Li2AuAs (Fm-3m)

Li2AuAs was modelled from Li2AgBi (Fm-3m) by replacing Ag by Na, then replacing Bi by As, then replacing Na by Au.

How was it computed?
LDA: plane-wave DFT (Quantum ESPRESSO), gave the structure
SevenNet-0: machine-learned potential, relaxed for itself
r2SCAN+D3(BJ): meta-GGA DFT (GPAW), relaxed for itself
PW91: plane-wave DFT (VASP), relaxed for itself

Computing times, on virtual CPUs of a shared server
Method | k-points | One run
LDA (Quantum ESPRESSO) | 10×10×10 | 54 s on 1 CPU
PW91 (VASP) | 10×10×10 | not given
r2SCAN+D3(BJ) (GPAW) | 10×10×10 | not given
HSE06+D3(BJ) (VASP) | 6×6×6 | not given
SevenNet-0 | n/a | under 1 s on 1 CPU
One run is the wall time to compute the 4-atom cell from scratch, at fixed geometry with those k-points, plus any analysis of its bands, orbitals and charges, which differs between methods.

A machine-learned potential finds that this structure, once disturbed, distorts and gains at least 69 meV per atom. The density of states is a broadened average over interpolated bands, and can be 20% or more from the value at the Fermi level itself. The Fermi velocity is from interpolated bands, which at times puts it 10 to 20% too low.

Where are the atoms?
data_Li2AuAs
_symmetry_space_group_name_H-M 'Fm-3m'
_symmetry_Int_Tables_number 225
_cell_length_a 6.067
_cell_length_b 6.067
_cell_length_c 6.067
_cell_angle_alpha 90
_cell_angle_beta 90
_cell_angle_gamma 90
loop_
_atom_site_label
_atom_site_fract_x
_atom_site_fract_y
_atom_site_fract_z
Li1 0.25 0.25 0.25
Au1 0 0 0.5
As1 0 0 0

What does the calculation predict?
Property | LDA | SevenNet-0 | r2SCAN+D3(BJ) | PW91
Formation energy (eV/atom) | −0.515 | −0.451 | −0.529 | −0.509
Volume per atom (Å³) | 13.96 | 15.70 | 14.60 | 15.36
Density of states at E_F (states/eV per atom) | 0.29 | n/a | 0.29 | 0.32
Highest phonon at Γ (cm⁻¹) | 368 | 305 | 362 | 332
Mean Fermi velocity (10⁵ m/s) | 9.5 | n/a | 9.0 | 8.5

It has no band gap in LDA.

What is known of its stability?
At 0 K, LDA finds it unstable against strain, though local-orbital PBE+D4 in the program CP2K finds no imaginary vibration at the zone centre.